Relaxed structures: HfZrGe2O8

In HfZrGe2O8, one Ge atom in 4 (site 2 of 2) was replaced by In or Sb. All runs used one cell of 24 atoms, in which the atoms and the lattice relaxed.

In substituting for Ge (site 2 of 2) in HfZrGe2O8 (C2), 1 in 4, spin-polarized, relaxed in r2SCAN (VASP):
24
Lattice="-2.4756 2.4809 -5.2674 2.4756 -2.4809 -5.2674 -4.9537 -4.9642 0" pbc="T T T"
O -3.422 -3.398 -8.881
O -1.324 -1.644 -8.762
Ge -0.001 -2.482 -7.878
Zr -2.476 -0.001 -7.853
O -0.853 -3.805 -7.022
O 0.852 -1.158 -7.022
O -5.87 -4.022 -6.94
O -4.037 -0.944 -6.94
O -3.387 -3.787 -6.168
O -1.589 -1.264 -6.116
Ge -2.492 -7.378 -5.275
Ge -2.463 -2.549 -5.275
Hf -4.886 -0.002 -5.262
Hf -0.066 0 -5.262
O -1.194 -3.412 -4.374
O -6.195 -3.338 -4.417
O -3.711 -1.628 -4.417
O 1.193 -1.551 -4.374
O -4.008 -4.048 -3.614
O -1.153 -0.838 -3.495
Zr -4.953 -2.483 -2.685
In -2.477 -4.964 -2.636
O -4.044 -3.659 -0.901
O -0.888 -1.218 -0.849

In substituting for Ge (site 2 of 2) in HfZrGe2O8 (C2), 1 in 4, spin-polarized, relaxed in PBEsol (VASP) (doubtful: it relaxed to a cell whose proportions differ from the given one's by over 8%):
24
Lattice="-2.4694 2.4757 -5.245 2.4694 -2.4757 -5.245 -4.9451 -4.9578 0" pbc="T T T"
O -3.421 -3.4 -8.85
O -1.323 -1.63 -8.734
Ge -0.002 -2.477 -7.843
Zr -2.471 -0.002 -7.822
O -0.861 -3.802 -6.983
O 0.858 -1.152 -6.983
O -5.865 -4.014 -6.903
O -4.022 -0.947 -6.903
O -3.385 -3.789 -6.148
O -1.58 -1.264 -6.106
Ge -2.487 -7.367 -5.253
Ge -2.461 -2.546 -5.253
Hf -4.88 -0.001 -5.237
Hf -0.062 -0.003 -5.237
O -6.183 -3.347 -4.386
O -3.705 -1.614 -4.386
O -1.186 -3.405 -4.347
O 1.183 -1.549 -4.347
O -3.997 -4.037 -3.605
O -1.15 -0.848 -3.489
Zr -4.944 -2.48 -2.676
In -2.474 -4.956 -2.624
O -4.033 -3.648 -0.903
O -0.892 -1.215 -0.861

Sb substituting for Ge (site 2 of 2) in HfZrGe2O8 (C2), 1 in 4, spin-polarized, relaxed in r2SCAN (VASP):
24
Lattice="-2.4511 2.4732 -5.2714 2.4511 -2.4732 -5.2714 -4.9582 -5.0023 0" pbc="T T T"
O -3.484 -3.403 -8.863
O -1.326 -1.646 -8.768
Ge -0.014 -2.487 -7.866
Zr -2.465 -0.014 -7.898
Sb -4.944 -2.515 -7.843
O -5.86 -4.078 -6.977
O -0.889 -3.814 -7.033
O 0.861 -1.16 -7.033
O -4.028 -0.952 -6.977
O -3.416 -3.796 -6.177
O -1.591 -1.259 -6.114
Ge -2.505 -7.431 -5.286
Ge -2.482 -2.546 -5.286
Hf -4.862 0 -5.257
Hf -0.068 -0.028 -5.257
O -6.132 -3.381 -4.436
O -1.22 -3.425 -4.382
O -3.756 -1.649 -4.436
O 1.192 -1.55 -4.382
O -3.954 -4.101 -3.592
O -1.153 -0.856 -3.497
Zr -4.944 -2.515 -2.676
O -4.021 -3.708 -0.906
O -0.888 -1.242 -0.843

Sb substituting for Ge (site 2 of 2) in HfZrGe2O8 (C2), 1 in 4, spin-polarized, relaxed in PBEsol (VASP) (doubtful: it relaxed to a cell whose proportions differ from the given one's by over 8%):
24
Lattice="-2.4518 2.4688 -5.2489 2.4518 -2.4688 -5.2489 -4.9514 -4.9854 0" pbc="T T T"
O -3.469 -3.406 -8.843
O -1.327 -1.629 -8.737
Zr -2.464 -0.012 -7.861
Sb -4.939 -2.505 -7.826
Ge -0.012 -2.481 -7.832
O -0.892 -3.809 -6.991
O 0.868 -1.152 -6.991
O -5.866 -4.052 -6.932
O -4.013 -0.957 -6.932
O -3.425 -3.777 -6.167
O -1.58 -1.256 -6.101
Ge -2.494 -7.412 -5.262
Ge -2.481 -2.535 -5.262
Hf -4.861 0.004 -5.236
Hf -0.067 -0.027 -5.236
O -6.131 -3.38 -4.401
O -3.748 -1.63 -4.401
O -1.224 -3.426 -4.349
O 1.2 -1.536 -4.349
O -3.958 -4.072 -3.594
O -1.149 -0.863 -3.488
Zr -4.939 -2.505 -2.665
O -4.002 -3.701 -0.918
O -0.895 -1.237 -0.852
